Ba3ZnV2O9 (P-3m1)

The starting structure is that of Ba3ZnNb2O9 (P-3m1), with Nb replaced by V.

Method
VASP relaxed the atoms and the lattice in PBE+U, with PBE PAW potentials (O, V_pv, Zn, Ba_sv_GW), a 520 eV cutoff, Gaussian smearing of 0.05 eV, U = 3.25 eV on V d and 5×5×3 k-points along the computed cell's own vectors. r2SCAN was run once at that geometry, with no U, from the same starting spins. The spins are collinear and spin–orbit coupling is left out, so no moment has an orbital part. An atom's moment is the part within a sphere round it, so the atoms' moments needn't add up to the cell's.

Computing times, on virtual CPUs of a shared Intel Xeon server
Method | k-points | Work | Runs | Total CPU time
PBE+U (VASP) | 5×5×3 | 1 cell of 15 atoms, relaxed | 3 | 18 min
r2SCAN (VASP) | 5×5×3 | 1 cell of 15 atoms, fixed geometry | 1 | 15 min
A total includes any relaxation, mostly from another method's geometry, and further runs for band edges, spin states, other properties or references, whose cells and meshes can differ.

A machine-learned potential finds that the relaxed structure, once disturbed, distorts and gains about 20 meV per atom or more. The PBE+U formation energy is against the pure elements, each relaxed by the same method but with no U on V. It includes the fitted corrections of Wang et al. (2021) that the Materials Project uses: −0.687 eV for each O and −1.700 eV for each V. In a test on known compounds, such values lay typically 0.05 eV per atom from measured enthalpies, and over 0.18 in one case of ten. It doesn't show whether the crystal is stable against other compounds.

Structure
The crystal is trigonal (P-3m1). Its 15-atom cell in JSON:
{"lattice_angstrom": [[5.6832, 0.0, 0.0], [-2.8416, 4.9218, 0.0], [0.0, 0.0, 6.9813]], "species": ["O", "O", "O", "O", "O", "O", "O", "O", "O", "V", "V", "Zn", "Ba", "Ba", "Ba"], "fractional": [[0.8236, 0.1764, 0.6808], [0.8236, 0.6473, 0.6808], [0.3527, 0.1764, 0.6808], [0.6473, 0.8236, 0.3192], [0.1764, 0.3527, 0.3192], [0.1764, 0.8236, 0.3192], [0.5, 0.0, 0.0], [0.0, 0.5, 0.0], [0.5, 0.5, 0.0], [0.3333, 0.6667, 0.1771], [0.6667, 0.3333, 0.8229], [0.0, 0.0, 0.5], [0.6667, 0.3333, 0.3261], [0.3333, 0.6667, 0.6739], [0.0, 0.0, 0.0]]}

Spin moments in μB, in the same order of atoms:
PBE+U: 0.00 0.00 0.00 0.00 0.00 0.00 0.00 0.00 0.00 0.00 0.00 0.00 0.00 0.00 0.00
r2SCAN: 0.00 0.00 0.00 0.00 0.00 0.00 0.00 0.00 0.00 0.00 0.00 0.00 0.00 0.00 0.00

Results
Property | Method and value
Net spin moment of the 15-atom cell | PBE+U gives 0.00 μB, r2SCAN gives 0.01 μB
Formation energy | PBE+U gives −2.727 eV/atom
Volume | PBE+U gives 13.02 Å³ per atom

In PBE+U the state given has no atom with a moment of 0.1 μB or more, and a gap at the computed k-points. Its spins started with sizes of 3 μB on V. The crystal was first relaxed from a start with parallel spins, and one other pattern of signs was then tried at that geometry. That ended with much the same moments as the first. An order that wasn't tried may lie lower. The relaxation kept the symmetry of the atoms and their starting spins. Any distortions of under 0.02 Å were then averaged out.